Sr2Cu2SiGe (Pmm2)

The starting structure is that of SrCuGe (P-6m2), with half of the Ge replaced by Si in one ordered arrangement.

We optimised the atoms and lattice with plane-wave PBEsol in VASP, keeping the symmetry. For comparison we relaxed it with the machine-learned potential PET-OMat-S.

Computing times, on virtual CPUs of a shared server
Method | k-points | One run
PBEsol (VASP) | 9×8×5 | not given
r2SCAN (GPAW) | 9×8×5 | 3.9 min on 8 CPUs
PET-OMat-S | n/a | under 1 s on 1 CPU
One run is the wall time to compute the 6-atom cell from scratch, at fixed geometry with those k-points, plus any analysis of its bands, orbitals and charges, which differs between methods.

The density of states is a broadened average over interpolated bands, and can be 20% or more from the value at the Fermi level itself.

Property | PBEsol | PET-OMat-S
Formation energy (eV/atom) | −0.379 | −0.371
Volume per atom (Å³) | 22.37 | 23.28
Bulk modulus (GPa) | n/a | 50
Density of states at E_F (states/eV per atom) | 0.57 | n/a

It has no band gap in PBEsol.

At 0 K, PET-OMat-S finds no imaginary vibration in a supercell of 24 atoms.

The crystal is orthorhombic (Pmm2). Its primitive cell in POSCAR format:
Sr2Cu2SiGe
1.0
4.1022 0 0
0 4.6081 0
0 0 7.1012
Si Cu Ge Sr
1 2 1 2
Direct
0 0.5 0.6646
0 0.5 0.9928
0.5 0.5 0.507
0.5 0.5 0.1686
0.5 0 0.8324
0 0 0.3346